Relaxed structures: Hf3TiAl8

In Hf3TiAl8, one Hf atom in 12 (next to 12 Al, 1 Hf and 3 Ti) was replaced by Zr or Nb. All runs used one cell of 48 atoms, in which the atoms and the lattice relaxed.

Hf3TiAl8 (R3m), relaxed in r2SCAN:
{"group": "R3m", "cell": {"a": 5.225, "c": 25.593}, "sites": [["Al", "3a", 0, 0, 0.313], ["Al", "3a", 0, 0, 0.8133], ["Al", "9b", 0.0002, 0.5001, 0.5637], ["Al", "9b", 0.1669, 0.3338, 0.396], ["Hf", "3a", 0, 0, 0.1258], ["Hf", "3a", 0, 0, 0.5015], ["Hf", "3a", 0, 0, 0.9999], ["Ti", "3a", 0, 0, 0.6255]]}

Hf3TiAl8 (R3m), relaxed in PBEsol:
{"group": "R3m", "cell": {"a": 5.209, "c": 25.515}, "sites": [["Al", "3a", 0, 0, 0.1867], ["Al", "3a", 0, 0, 0.687], ["Al", "9b", 0.0005, 0.5003, 0.9374], ["Al", "9b", 0.1668, 0.3337, 0.7696], ["Hf", "3a", 0, 0, 0], ["Hf", "3a", 0, 0, 0.4985], ["Hf", "3a", 0, 0, 0.8742], ["Ti", "3a", 0, 0, 0.3745]]}

Hf3TiAl8 (R3m), relaxed in HSE06:
{"group": "R3m", "cell": {"a": 5.232, "c": 25.624}, "sites": [["Al", "3a", 0, 0, 0.313], ["Al", "3a", 0, 0, 0.8133], ["Al", "9b", 0.0002, 0.5001, 0.5637], ["Al", "9b", 0.167, 0.334, 0.396], ["Hf", "3a", 0, 0, 0.1259], ["Hf", "3a", 0, 0, 0.5017], ["Hf", "3a", 0, 0, 0.9998], ["Ti", "3a", 0, 0, 0.6255]]}

Zr substituting for Hf (next to 12 Al, 1 Hf and 3 Ti) in Hf3TiAl8 (R3m), 1 in 12, relaxed in r2SCAN:
{"group": "R3m", "cell": {"a": 10.456, "c": 25.609}, "sites": [["Al", "3a", 0, 0, 0.313], ["Al", "3a", 0, 0, 0.8133], ["Al", "9b", 0.0007, 0.5003, 0.313], ["Al", "9b", 0.0832, 0.1664, 0.7294], ["Al", "9b", 0.0834, 0.1668, 0.2303], ["Al", "9b", 0.1667, 0.3334, 0.1466], ["Al", "9b", 0.1668, 0.0834, 0.396], ["Al", "9b", 0.1668, 0.0834, 0.8968], ["Al", "18c", 0.0002, 0.2505, 0.0628], ["Al", "18c", 0.0835, 0.4166, 0.2303], ["Hf", "3a", 0, 0, 0.1261], ["Hf", "3a", 0, 0, 0.5015], ["Hf", "9b", 0.0001, 0.5, 0.1258], ["Hf", "9b", 0.0001, 0.5001, 0.9999], ["Hf", "9b", 0.1667, 0.3335, 0.8349], ["Ti", "3a", 0, 0, 0.6255], ["Ti", "9b", 0.1672, 0.3344, 0.9587], ["Zr", "3a", 0, 0, 0.9999]]}

Zr substituting for Hf (next to 12 Al, 1 Hf and 3 Ti) in Hf3TiAl8 (R3m), 1 in 12, relaxed in PBEsol:
{"group": "R3m", "cell": {"a": 10.422, "c": 25.528}, "sites": [["Al", "3a", 0, 0, 0.313], ["Al", "3a", 0, 0, 0.8133], ["Al", "9b", 0.0005, 0.5003, 0.313], ["Al", "9b", 0.0832, 0.1664, 0.7293], ["Al", "9b", 0.0834, 0.1668, 0.2304], ["Al", "9b", 0.1667, 0.3334, 0.1466], ["Al", "9b", 0.1667, 0.0834, 0.8969], ["Al", "9b", 0.1669, 0.0834, 0.396], ["Al", "18c", 0.0002, 0.2504, 0.0627], ["Al", "18c", 0.0835, 0.4166, 0.2304], ["Hf", "3a", 0, 0, 0.1261], ["Hf", "3a", 0, 0, 0.5014], ["Hf", "9b", 0, 0.5, 0.1258], ["Hf", "9b", 0.0001, 0.5001, 0], ["Hf", "9b", 0.1667, 0.3334, 0.8348], ["Ti", "3a", 0, 0, 0.6255], ["Ti", "9b", 0.1672, 0.3344, 0.9587], ["Zr", "3a", 0, 0, 0]]}

Zr substituting for Hf (next to 12 Al, 1 Hf and 3 Ti) in Hf3TiAl8 (R3m), 1 in 12, relaxed in HSE06:
{"group": "R3m", "cell": {"a": 10.468, "c": 25.635}, "sites": [["Al", "3a", 0, 0, 0.313], ["Al", "3a", 0, 0, 0.8133], ["Al", "9b", 0.0004, 0.5002, 0.313], ["Al", "9b", 0.0832, 0.1663, 0.7293], ["Al", "9b", 0.0834, 0.1668, 0.2304], ["Al", "9b", 0.1667, 0.3334, 0.1466], ["Al", "9b", 0.1668, 0.0834, 0.8969], ["Al", "9b", 0.1669, 0.0835, 0.396], ["Al", "18c", 0.0003, 0.2504, 0.0627], ["Al", "18c", 0.0834, 0.4166, 0.2304], ["Hf", "3a", 0, 0, 0.1261], ["Hf", "3a", 0, 0, 0.5017], ["Hf", "9b", 0.0001, 0.5, 0.1259], ["Hf", "9b", 0.0001, 0.5001, 0.9998], ["Hf", "9b", 0.1667, 0.3334, 0.8351], ["Ti", "3a", 0, 0, 0.6254], ["Ti", "9b", 0.1671, 0.3343, 0.9587], ["Zr", "3a", 0, 0, 0.9998]]}

Nb substituting for Hf (next to 12 Al, 1 Hf and 3 Ti) in Hf3TiAl8 (R3m), 1 in 12, relaxed in r2SCAN:
{"group": "R3m", "cell": {"a": 10.433, "c": 25.541}, "sites": [["Al", "3a", 0, 0, 0.313], ["Al", "3a", 0, 0, 0.8135], ["Al", "9b", 0.0002, 0.5001, 0.8132], ["Al", "9b", 0.0834, 0.1668, 0.2302], ["Al", "9b", 0.0834, 0.1668, 0.7293], ["Al", "9b", 0.166, 0.083, 0.8974], ["Al", "9b", 0.1672, 0.0836, 0.3959], ["Al", "9b", 0.1673, 0.3345, 0.6464], ["Al", "18c", 0.0001, 0.2503, 0.5637], ["Al", "18c", 0.0003, 0.2496, 0.0624], ["Hf", "3a", 0, 0, 0.1246], ["Hf", "3a", 0, 0, 0.5015], ["Hf", "9b", 0.0001, 0.5001, 0.1259], ["Hf", "9b", 0.0003, 0.5002, 0.5014], ["Hf", "9b", 0.1668, 0.3337, 0.3333], ["Nb", "3a", 0, 0, 0], ["Ti", "3a", 0, 0, 0.6255], ["Ti", "9b", 0.0044, 0.5022, 0.6261]]}

Nb substituting for Hf (next to 12 Al, 1 Hf and 3 Ti) in Hf3TiAl8 (R3m), 1 in 12, relaxed in PBEsol:
{"group": "R3m", "cell": {"a": 10.4, "c": 25.462}, "sites": [["Al", "3a", 0, 0, 0.313], ["Al", "3a", 0, 0, 0.8135], ["Al", "9b", 0.0003, 0.5001, 0.8132], ["Al", "9b", 0.0834, 0.1668, 0.2303], ["Al", "9b", 0.0834, 0.1668, 0.7292], ["Al", "9b", 0.1659, 0.0829, 0.8975], ["Al", "9b", 0.1673, 0.0836, 0.3958], ["Al", "9b", 0.1674, 0.3347, 0.6464], ["Al", "18c", 0.0001, 0.2503, 0.5638], ["Al", "18c", 0.0003, 0.2494, 0.0624], ["Hf", "3a", 0, 0, 0.1246], ["Hf", "3a", 0, 0, 0.5015], ["Hf", "9b", 0.0001, 0.5001, 0.1259], ["Hf", "9b", 0.0004, 0.5002, 0.5013], ["Hf", "9b", 0.1669, 0.3337, 0.3334], ["Nb", "3a", 0, 0, 0], ["Ti", "3a", 0, 0, 0.6255], ["Ti", "9b", 0.0044, 0.5022, 0.6261]]}

Nb substituting for Hf (next to 12 Al, 1 Hf and 3 Ti) in Hf3TiAl8 (R3m), 1 in 12, relaxed in HSE06:
{"group": "R3m", "cell": {"a": 10.445, "c": 25.566}, "sites": [["Al", "3a", 0, 0, 0.313], ["Al", "3a", 0, 0, 0.8135], ["Al", "9b", 0.0002, 0.5001, 0.8131], ["Al", "9b", 0.0834, 0.1668, 0.2303], ["Al", "9b", 0.0834, 0.1668, 0.7292], ["Al", "9b", 0.166, 0.083, 0.8976], ["Al", "9b", 0.1673, 0.0837, 0.3958], ["Al", "9b", 0.1674, 0.3347, 0.6464], ["Al", "18c", 0.0002, 0.2502, 0.5638], ["Al", "18c", 0.0005, 0.2496, 0.0624], ["Hf", "3a", 0, 0, 0.1245], ["Hf", "3a", 0, 0, 0.5017], ["Hf", "9b", 0.0001, 0.5001, 0.1259], ["Hf", "9b", 0.0004, 0.5002, 0.5016], ["Hf", "9b", 0.1669, 0.3337, 0.3332], ["Nb", "3a", 0, 0, 0.9998], ["Ti", "3a", 0, 0, 0.6254], ["Ti", "9b", 0.0052, 0.5026, 0.6261]]}
